Relaxed structures: Cr2AlAs

Films of Cr2AlAs with (100) faces were cut to different thicknesses. Each has the bulk's composition, and bare surfaces. Indices refer to the conventional cell of the ordered crystal (P21). The in-plane lattice was held at the bulk's, and all atoms relaxed.

The (100) surface of Cr2AlAs (P21), 4.7 Å film, spin-polarized, relaxed in PBEsol (VASP):
8
Lattice="4.7507 0 0 0 4.7148 0 0 0 16.7216" pbc="T T F"
As 0.667 2.992 6.357
Cr 1.157 0.57 6.968
Al 3.271 4.086 7.488
Cr 4.216 1.782 8.016
Cr 0.87 4.14 8.706
Al 1.815 1.728 9.233
Cr 3.928 2.927 9.754
As 4.419 0.635 10.365

The (100) surface of Cr2AlAs (P21), 9.3 Å film, spin-polarized, relaxed in PBEsol (VASP) (doubtful):
16
Lattice="4.7507 0 0 0 4.7148 0 0 0 21.3758" pbc="T T F"
As 0.663 3.135 6.323
Cr 1.137 0.723 6.558
Al 3.102 3.967 7.606
Cr 4.373 1.643 7.926
Al 1.945 1.595 8.759
Cr 0.67 3.989 8.898
Cr 3.373 3.065 10.105
As 4.117 0.743 10.248
As 1.136 3.1 11.127
Cr 1.88 0.708 11.271
Cr 4.583 1.631 12.478
Al 3.308 3.953 12.617
Cr 0.881 4 13.45
Al 2.151 1.609 13.77
Cr 4.116 3.08 14.818
As 4.59 0.778 15.053

The (100) surface of Cr2AlAs (P21), 14.0 Å film, spin-polarized, relaxed in PBEsol (VASP):
24
Lattice="4.7507 0 0 0 4.7148 0 0 0 26.0299" pbc="T T F"
As 0.602 2.85 6.302
Cr 0.84 0.42 6.854
Al 3.171 4.112 7.58
Cr 4.337 1.825 8.161
Al 1.933 1.72 8.641
Cr 0.755 4.119 8.796
Cr 3.356 3.03 10.063
As 4.162 0.7 10.33
Cr 1.873 0.671 11.134
As 1.098 3.097 11.147
Cr 4.494 1.739 12.492
Al 3.344 4.006 12.589
Al 2.076 1.648 13.441
Cr 0.927 4.096 13.538
As 4.323 0.74 14.883
Cr 3.547 3.029 14.896
As 1.259 3.057 15.7
Cr 2.064 0.672 15.967
Cr 4.666 1.762 17.234
Al 3.488 4.077 17.389
Cr 1.084 4.183 17.869
Al 2.25 1.755 18.45
Cr 4.58 2.778 19.176
As 0.068 0.493 19.728
